Relaxed structures: Ba4Ni

Biaxial strain was applied to Ba4Ni in the (001) plane. Positive strain is tensile. The atoms and the rest of the lattice relaxed, so that the only stress is the imposed one.

Ba4Ni (Fdd2), relaxed in PBEsol (GPAW):
{"group": "Fdd2", "cell": {"a": 14.451, "b": 14.992, "c": 8.842}, "sites": [["Ba", "16b", 0.1157, 0.4101, 0.016], ["Ba", "16b", 0.1164, 0.4143, 0.5003], ["Ni", "8a", 0, 0, 0.7651]]}

Ba4Ni (Fdd2), relaxed in GAM (VASP):
{"group": "Fdd2", "cell": {"a": 15.102, "b": 15.802, "c": 9.169}, "sites": [["Ba", "16b", 0.1209, 0.4164, 0.5048], ["Ba", "16b", 0.1212, 0.4136, 0.0126], ["Ni", "8a", 0, 0, 0.7628]]}

Ba4Ni (Fdd2), -1% biaxial strain in the (001) plane, relaxed in r2SCAN (VASP):
{"group": "Fdd2", "cell": {"a": 14.737, "b": 15.094, "c": 9.219}, "sites": [["Ba", "16b", 0.1086, 0.0963, 0.481], ["Ba", "16b", 0.1105, 0.0944, 0.0045], ["Ni", "8a", 0, 0, 0.2315]]}

Ba4Ni (Fdd2), -1% biaxial strain in the (001) plane, relaxed in PBEsol (GPAW):
{"group": "Fdd2", "cell": {"a": 14.307, "b": 14.845, "c": 8.908}, "sites": [["Ba", "16b", 0.1149, 0.0903, 0.4837], ["Ba", "16b", 0.1167, 0.0873, 0.0004], ["Ni", "8a", 0, 0, 0.2342]]}

Ba4Ni (Fdd2), -1% biaxial strain in the (001) plane, relaxed in GAM (VASP):
{"group": "Fdd2", "cell": {"a": 14.952, "b": 15.649, "c": 9.233}, "sites": [["Ba", "16b", 0.1203, 0.413, 0.0129], ["Ba", "16b", 0.1209, 0.4148, 0.5042], ["Ni", "8a", 0, 0, 0.7634]]}

Ba4Ni (Fdd2), +1% biaxial strain in the (001) plane, relaxed in r2SCAN (VASP):
{"group": "Fdd2", "cell": {"a": 15.035, "b": 15.399, "c": 9.059}, "sites": [["Ba", "16b", 0.1115, 0.0882, 0.0025], ["Ba", "16b", 0.1117, 0.0931, 0.4822], ["Ni", "8a", 0, 0, 0.233]]}

Ba4Ni (Fdd2), +1% biaxial strain in the (001) plane, relaxed in PBEsol (GPAW):
{"group": "Fdd2", "cell": {"a": 14.596, "b": 15.144, "c": 8.783}, "sites": [["Ba", "16b", 0.116, 0.0843, 0.9992], ["Ba", "16b", 0.1164, 0.0896, 0.4842], ["Ni", "8a", 0, 0, 0.2356]]}

Ba4Ni (Fdd2), +1% biaxial strain in the (001) plane, relaxed in GAM (VASP):
{"group": "Fdd2", "cell": {"a": 15.254, "b": 15.965, "c": 9.102}, "sites": [["Ba", "16b", 0.121, 0.0819, 0.9946], ["Ba", "16b", 0.1222, 0.0856, 0.4876], ["Ni", "8a", 0, 0, 0.238]]}

Ba4Ni (Fdd2), +2% biaxial strain in the (001) plane, relaxed in r2SCAN (VASP) (doubtful):
{"group": "Fdd2", "cell": {"a": 15.184, "b": 15.551, "c": 9.002}, "sites": [["Ba", "16b", 0.111, 0.0866, 0.0019], ["Ba", "16b", 0.1124, 0.0925, 0.4825], ["Ni", "8a", 0, 0, 0.2337]]}

Ba4Ni (Fdd2), +2% biaxial strain in the (001) plane, relaxed in PBEsol (GPAW):
{"group": "Fdd2", "cell": {"a": 14.741, "b": 15.294, "c": 8.735}, "sites": [["Ba", "16b", 0.1157, 0.0828, 0.9987], ["Ba", "16b", 0.1171, 0.0892, 0.4844], ["Ni", "8a", 0, 0, 0.2362]]}

Ba4Ni (Fdd2), +2% biaxial strain in the (001) plane, relaxed in GAM (VASP):
{"group": "Fdd2", "cell": {"a": 15.405, "b": 16.123, "c": 9.048}, "sites": [["Ba", "16b", 0.1208, 0.4194, 0.5057], ["Ba", "16b", 0.1228, 0.4148, 0.0124], ["Ni", "8a", 0, 0, 0.7614]]}

Ba4Ni (Fdd2), +2% biaxial strain in the (001) plane, other dimensions held, relaxed in r2SCAN (VASP):
{"group": "Fdd2", "cell": {"a": 15.184, "b": 15.551, "c": 9.123}, "sites": [["Ba", "16b", 0.1101, 0.0881, 0.0034], ["Ba", "16b", 0.1114, 0.0936, 0.4814], ["Ni", "8a", 0, 0, 0.2329]]}

Ba4Ni (Fdd2), +2% biaxial strain in the (001) plane, other dimensions held, relaxed in PBEsol (GPAW):
{"group": "Fdd2", "cell": {"a": 14.741, "b": 15.294, "c": 8.84}, "sites": [["Ba", "16b", 0.1148, 0.084, 0.9999], ["Ba", "16b", 0.1161, 0.09, 0.4834], ["Ni", "8a", 0, 0, 0.2357]]}

Ba4Ni (Fdd2), +2% biaxial strain in the (001) plane, other dimensions held, relaxed in GAM (VASP):
{"group": "Fdd2", "cell": {"a": 15.405, "b": 16.123, "c": 9.164}, "sites": [["Ba", "16b", 0.1202, 0.4185, 0.5048], ["Ba", "16b", 0.1221, 0.4141, 0.0131], ["Ni", "8a", 0, 0, 0.7619]]}
